Relaxed structures: Zr3HfO8

In Zr3HfO8, one Zr atom in 6 (site 1 of 2) was replaced by Y or Nb. All runs used one cell of 24 atoms, in which the atoms and the lattice relaxed.

Nb substituting for Zr (site 1 of 2) in Zr3HfO8 (Pmm2), 1 in 6, spin-polarized, relaxed in PBEsol (VASP):
24
Lattice="-3.5728 -0.0029 -5.1484 3.5728 -0.0029 -5.1484 0 -7.1454 -0.004" pbc="T T T"
Zr 0 -5.375 -10.29
O 0 -7.084 -8.763
O 0 -3.642 -8.781
Zr -1.78 -3.571 -7.72
Zr 1.78 -3.571 -7.72
Hf -1.779 -0.006 -7.728
Hf 1.779 -0.006 -7.728
O -1.864 -5.374 -6.682
O 1.864 -5.374 -6.682
O -1.723 -1.779 -6.685
O 1.723 -1.779 -6.685
O 0 -7.114 -6.216
O 0 -3.61 -6.203
Zr 0 -1.784 -5.157
Zr 0 -5.369 -5.147
O -1.752 -5.382 -4.091
O 1.752 -5.382 -4.091
O -1.846 -1.768 -4.128
O 1.846 -1.768 -4.128
O 0 -3.498 -3.621
O 0 -0.082 -3.599
O 0 -3.515 -1.021
O 0 -0.06 -1.028
Nb 0 -1.783 -0.009
